Relaxed structures: Ba4Sn2SeS7

In Ba4Sn2SeS7, a fraction x of the Sn atoms was replaced by Ge. Every composition used one cell of 14 atoms with 2 of these sites, and the atoms and the lattice relaxed.

Ba4Sn2SeS7 (P1), relaxed in vdW-DF3-opt1 (Quantum ESPRESSO):
14
Lattice="7.0953 0.0385 0.1053 0.036 6.9869 0.0177 -2.9259 0.0033 8.2353" pbc="T T T"
Ba 1.415 1.89 0.45
S 2.7 5.034 0.71
Sn 4.913 1.751 1.754
S 6.271 3.662 2.24
Se -0.524 6.867 2.293
S 2.982 1.671 3.175
Ba 3.904 5.364 3.643
Ba 0.27 1.933 4.742
S 1.202 5.129 5.177
S -2.14 0.177 6.079
S 4.866 3.534 6.135
Sn -0.72 5.285 6.605
S 1.506 1.536 7.638
Ba 2.792 5.369 7.866

Ba4Sn2SeS7 (P1), relaxed in HISS (our DFT code):
14
Lattice="7.1898 0.0459 0.131 0.0428 7.1815 0.0237 -2.9352 0.0075 8.2492" pbc="T T T"
Ba 1.402 2.01 0.439
S 2.816 5.061 0.684
Sn 4.923 1.81 1.751
S 6.228 3.728 2.22
Se -0.586 7.167 2.288
S 3.002 1.613 3.117
Ba 3.98 5.608 3.68
Ba 0.283 2.064 4.749
S 1.274 5.192 5.275
S -2.001 0.141 6.152
S 5.02 3.75 6.185
Sn -0.636 5.427 6.653
S 1.48 1.476 7.709
Ba 2.897 5.599 7.923

Ba4Sn2SeS7 (P1), relaxed in HSE06 (our DFT code):
14
Lattice="7.22 0.0449 0.1404 0.0418 7.2209 0.0224 -2.9372 0.0064 8.2682" pbc="T T T"
Ba 1.414 2.024 0.442
S 2.836 5.072 0.703
Sn 4.939 1.82 1.753
S 6.254 3.753 2.229
Se -0.582 7.211 2.287
S 3.006 1.604 3.131
Ba 4.016 5.655 3.7
Ba 0.275 2.091 4.756
S 1.297 5.204 5.288
S -2 0.145 6.172
S 5.043 3.771 6.211
Sn -0.626 5.457 6.678
S 1.487 1.468 7.718
Ba 2.912 5.63 7.948

Ba4Sn2SeS7 (P1), relaxed in optB88-vdW (CP2K):
14
Lattice="7.2543 0.0451 0.1089 0.0426 7.1234 0.0208 -2.9895 0.0042 8.3831" pbc="T T T"
Ba 1.445 1.933 0.458
S 2.776 5.099 0.704
Sn 5.016 1.794 1.785
S 6.386 3.726 2.273
Se -0.554 7.023 2.334
S 3.057 1.693 3.211
Ba 3.984 5.49 3.714
Ba 0.29 1.991 4.826
S 1.228 5.228 5.294
S -2.159 0.176 6.199
S 5.009 3.64 6.251
Sn -0.721 5.402 6.73
S 1.529 1.531 7.797
Ba 2.863 5.483 8.012

Ba4SnGeSeS7 (P1), relaxed in PBEsol (our DFT code):
14
Lattice="6.9039 0.0074 0.0509 0.0047 6.8639 0.0048 -2.9118 0.0012 8.2863" pbc="T T T"
Ba 1.357 1.795 0.414
S 2.501 5.058 0.652
Ge 4.793 1.717 1.757
S 6.058 3.474 2.238
Se -0.673 6.79 2.274
S 2.982 1.699 3.045
Ba 3.726 5.165 3.575
Ba 0.276 1.825 4.769
S 1.128 5.081 5.199
S 4.721 0.171 6.104
S 4.669 3.359 6.076
Sn -0.806 5.172 6.588
S 1.512 1.653 7.841
Ba 2.637 5.157 7.911

Ba4SnGeSeS7 (P1), relaxed in vdW-DF3-opt1 (Quantum ESPRESSO):
14
Lattice="6.8895 0.0176 0.0285 0.0148 6.8689 0.0095 -2.9331 0.0025 8.3391" pbc="T T T"
Ba 1.348 1.756 0.403
S 2.466 5.134 0.639
Ge 4.801 1.734 1.771
S 6.09 3.478 2.261
Se -0.667 6.774 2.306
S 2.975 1.741 3.053
Ba 3.696 5.145 3.568
Ba 0.297 1.791 4.817
S 1.107 5.129 5.223
S 4.64 0.171 6.086
S 4.645 3.346 6.087
Sn -0.84 5.178 6.609
S 1.516 1.717 7.889
Ba 2.616 5.145 7.956

Ba4SnGeSeS7 (P1), relaxed in HISS (our DFT code):
14
Lattice="7.0223 -0.0175 0.081 -0.0201 6.99 -0.0091 -2.926 -0.0051 8.3507" pbc="T T T"
Ba 1.373 1.843 0.418
S 2.561 5.128 0.621
Ge 4.847 1.74 1.773
Se -0.783 6.973 2.246
S 6.109 3.474 2.255
S 3.048 1.734 3.042
Ba 3.783 5.219 3.621
Ba 0.277 1.866 4.789
S 1.146 5.129 5.289
S -2.11 0.105 6.138
S 4.818 3.435 6.17
Sn -0.78 5.249 6.651
S 1.54 1.666 7.953
Ba 2.704 5.211 7.991

Ba4SnGeSeS7 (P1), relaxed in HSE06 (our DFT code):
14
Lattice="7.0592 0.0043 0.094 0.0016 7.0589 0.0027 -2.926 -0.0001 8.3515" pbc="T T T"
Ba 1.39 1.916 0.427
S 2.614 5.085 0.651
Ge 4.869 1.742 1.773
S 6.086 3.537 2.236
Se -0.703 0.003 2.271
S 3.063 1.651 3.056
Ba 3.843 5.396 3.647
Ba 0.261 1.959 4.784
S 1.194 5.139 5.303
S -2.071 0.148 6.167
S 4.84 3.546 6.183
Sn -0.742 5.316 6.677
S 1.546 1.575 7.949
Ba 2.749 5.369 8.011

Ba4SnGeSeS7 (P1), relaxed in optB88-vdW (CP2K):
14
Lattice="7.0549 0.0182 0.0419 0.0154 6.9795 0.0105 -2.9878 0.0034 8.4831" pbc="T T T"
Ba 1.393 1.79 0.421
S 2.53 5.207 0.638
Ge 4.913 1.757 1.807
S 6.214 3.519 2.302
Se -0.696 6.892 2.337
S 3.065 1.762 3.101
Ba 3.784 5.234 3.644
Ba 0.309 1.825 4.89
S 1.133 5.214 5.337
S 4.791 0.169 6.218
S 4.793 3.423 6.215
Sn -0.844 5.269 6.729
S 1.564 1.736 8.048
Ba 2.682 5.23 8.102

Ba4Ge2SeS7 (P1), relaxed in HISS (our DFT code):
14
Lattice="6.8111 0.0205 0.0279 0.0173 6.8832 0.0086 -2.9029 0.0004 8.4293" pbc="T T T"
Ba 1.322 1.745 0.355
S 2.379 5.154 0.408
Ge 4.751 1.754 1.802
S 5.993 3.478 2.308
Se -0.704 6.809 2.347
S 2.92 1.763 3.018
Ba 3.599 5.149 3.621
Ba 0.299 1.786 4.884
S 0.984 5.139 5.433
S -2.093 0.02 6.14
S -2.098 3.451 6.145
Ge -0.843 5.174 6.659
S 1.556 1.73 8.044
Ba 2.604 5.157 8.069

Ba4Ge2SeS7 (P1), relaxed in HSE06 (our DFT code):
14
Lattice="6.8586 0.0168 0.0452 0.0136 6.9098 0.0065 -2.9018 -0.0007 8.4461" pbc="T T T"
Ba 1.344 1.756 0.368
S 2.403 5.168 0.429
Ge 4.78 1.757 1.807
S 6.035 3.493 2.315
Se -0.708 6.834 2.337
S 2.942 1.768 3.044
Ba 3.657 5.163 3.657
Ba 0.286 1.797 4.881
S 1.007 5.152 5.439
S -2.087 0.021 6.165
S -2.1 3.459 6.167
Ge -0.827 5.191 6.687
S 1.576 1.73 8.054
Ba 2.626 5.174 8.088
